CrZn3Fe8O16 (C222)

The starting structure is that of CoZn3Fe8O16 (P-4m2), with Co replaced by Cr.

VASP relaxed the atoms and the lattice in PBE+U, with PBE PAW potentials (O, Cr_pv, Fe_pv, Zn), a 520 eV cutoff, Gaussian smearing of 0.05 eV, U = 3.7 eV on Cr d, U = 5.3 eV on Fe d and 4×4×3 k-points along the computed cell's own vectors. r2SCAN was run once at that geometry, with no U, from the same starting spins. Its potential for Cr has the 3p shell in the core. The spins are collinear and spin–orbit coupling is left out, so no moment has an orbital part. An atom's moment is the part within a sphere round it, so the atoms' moments needn't add up to the cell's. In a test, such moments on V to Ni lay typically 0.2 to 0.4 μB from measured ordered moments. In a test, a search of spin orders like the one below ended with antiparallel spins for three in four known antiferromagnets, and with parallel ones for seven in eight ferromagnets.

Computing times, on virtual CPUs of a shared Intel Xeon server
Method | k-points | Work | Runs | Total CPU time
PBE+U (VASP) | 4×4×3 | 1 cell of 28 atoms, relaxed | 38 | 43 h
r2SCAN (VASP) | 4×4×3 | 1 cell of 28 atoms, fixed geometry | 1 | 3.2 h
A total includes any relaxation, mostly from another method's geometry, and further runs for band edges, spin states, other properties or references, whose cells and meshes can differ.

The PBE+U formation energy is against the pure elements, each relaxed by the same method but with no U on Cr or Fe. It includes the fitted corrections of Wang et al. (2021) that the Materials Project uses: −0.687 eV for each O, −1.999 eV for each Cr and −2.256 eV for each Fe. In a test on known compounds, such values lay typically 0.05 eV per atom from measured enthalpies, and over 0.18 in one case of ten. It doesn't show whether the crystal is stable against other compounds.

The crystal is orthorhombic (C222). Its 28-atom cell in extended XYZ format, in Å:
28
Lattice="6.0337 0.0585 0 0.0585 6.0337 0 0 0 8.6176" pbc="T T T"
O 3.049 1.658 5.286
O 0.068 4.638 0.966
O 1.66 3.046 3.318
O 4.64 0.066 7.637
O 4.432 3.041 3.318
O 1.452 6.022 7.637
O 3.044 4.43 5.286
O 6.024 1.45 0.966
O 2.976 1.411 1.197
O 6.069 4.465 5.469
O 4.467 6.067 3.135
O 1.413 2.973 7.407
O 1.625 0.021 3.135
O 4.679 3.114 7.407
O 3.117 4.677 1.197
O 0.023 1.623 5.469
Cr 3.046 3.044 8.611
Fe 3.067 4.559 3.238
Fe 6.043 1.56 7.518
Fe 1.563 6.04 1.086
Fe 4.561 3.064 5.365
Fe 4.53 0.047 1.086
Fe 1.531 3.023 5.365
Fe 3.025 1.529 3.238
Fe 0.05 4.527 7.518
Zn 6.092 6.09 4.302
Zn 3.075 6.061 6.451
Zn 6.063 3.073 2.153

Spin moments in μB, in the same order of atoms:
PBE+U: 0.26 0.25 0.26 0.25 0.26 0.25 0.26 0.25 0.26 0.26 0.26 0.26 0.26 0.26 0.26 0.26 −3.51 4.30 4.29 4.29 4.30 4.29 4.30 4.30 4.29 0.05 0.05 0.05
r2SCAN: 0.32 0.32 0.32 0.32 0.32 0.32 0.32 0.32 0.30 0.32 0.32 0.30 0.32 0.30 0.30 0.32 −3.23 4.13 4.12 4.12 4.13 4.12 4.13 4.13 4.12 0.05 0.05 0.05

Net spin moment of the 28-atom cell: PBE+U gives 36.00 μB, r2SCAN gives 36.00 μB
Formation energy: PBE+U gives −1.740 eV/atom
Volume: PBE+U gives 11.20 Å³ per atom

In PBE+U the state given has antiparallel spins that don't cancel, and a gap at the computed k-points. Its spins started with sizes of 4 μB on Cr and 5 μB on Fe. The crystal was first relaxed from a start with parallel spins, and two other patterns of signs were then tried at that geometry. The lower lay 32 meV per atom of Cr or Fe below the first state, so it was relaxed in its turn and was taken further. The first had parallel spins, with a net moment of 42.00 μB for this cell. An order that wasn't tried may lie lower. While the symmetry was kept, the lowest of these states had partly filled d levels and no gap. So it was relaxed again with no symmetry, which lets the d orbitals fill otherwise. That lowered it by 13 meV per atom, and gave the structure and values here. The orders weren't compared again. Any distortions of under 0.02 Å were then averaged out. The crystal started in the space group P-4m2 and ended in C222. That change may belong to this one state at 0 K, and need not be seen in a sample.